Relaxed structures: CdSnO3

The crystal structure of CdSnO3 was changed from R3m to R-3 or Pnma. The composition was held, and the atoms and the lattice relaxed within each structure's symmetry.

CdSnO3 (R3m), unstable to distortion according to a learned potential, relaxed in PBEsol (GPAW):
{"group": "R3m", "cell": {"a": 3.505, "c": 18.724}, "sites": [["Cd", "3a", 0, 0, 0.3153], ["O", "3a", 0, 0, 0.1834], ["O", "3a", 0, 0, 0.4326], ["O", "3a", 0, 0, 0.9408], ["Sn", "3a", 0, 0, 0.8249]]}
